Relaxed structures: In4TeSeS2

In In4TeSeS2, one Se atom in 4 was replaced by As or Bi. All runs used one cell of 32 atoms, in which the atoms and the lattice relaxed.

As substituting for Se in In4TeSeS2 (P3m1), 1 in 4, spin-polarized, relaxed in PBE+D3(BJ):
{"group": "P3m1", "cell": {"a": 8.115, "c": 16.365}, "sites": [["As", "1a", 0, 0, 0.5897], ["In", "1a", 0, 0, 0.1502], ["In", "1a", 0, 0, 0.3204], ["In", "1c", "2/3", "1/3", 0.6752], ["In", "1c", "2/3", "1/3", 0.8462], ["In", "3d", 0.0005, 0.5003, 0.1508], ["In", "3d", 0.0007, 0.5004, 0.3214], ["In", "3d", 0.1585, 0.3171, 0.6727], ["In", "3d", 0.1666, 0.3333, 0.8443], ["S", "1a", 0, 0, 0.9111], ["S", "1c", "2/3", "1/3", 0.0862], ["S", "3d", 0.0003, 0.5001, 0.9109], ["S", "3d", 0.1668, 0.3336, 0.0855], ["Se", "3d", 0.0021, 0.5011, 0.6014], ["Te", "1c", "2/3", "1/3", 0.4145], ["Te", "3d", 0.166, 0.3319, 0.4151]]}

Bi substituting for Se in In4TeSeS2 (P3m1), 1 in 4, spin-polarized, relaxed in PBE+D3(BJ):
{"group": "P3m1", "cell": {"a": 8.109, "c": 16.692}, "sites": [["Bi", "1a", 0, 0, 0.5733], ["In", "1a", 0, 0, 0.1501], ["In", "1a", 0, 0, 0.3172], ["In", "1c", "2/3", "1/3", 0.6797], ["In", "1c", "2/3", "1/3", 0.8479], ["In", "3d", 0.1613, 0.3225, 0.6808], ["In", "3d", 0.167, 0.3341, 0.8486], ["In", "3d", 0.5006, 0.0011, 0.1485], ["In", "3d", 0.5023, 0.0045, 0.3156], ["S", "1a", 0, 0, 0.9134], ["S", "1c", "2/3", "1/3", 0.0842], ["S", "3d", 0.1665, 0.333, 0.0858], ["S", "3d", 0.5006, 0.0012, 0.9136], ["Se", "3d", 0.0027, 0.5014, 0.6066], ["Te", "1c", "2/3", "1/3", 0.4112], ["Te", "3d", 0.1686, 0.3373, 0.4082]]}
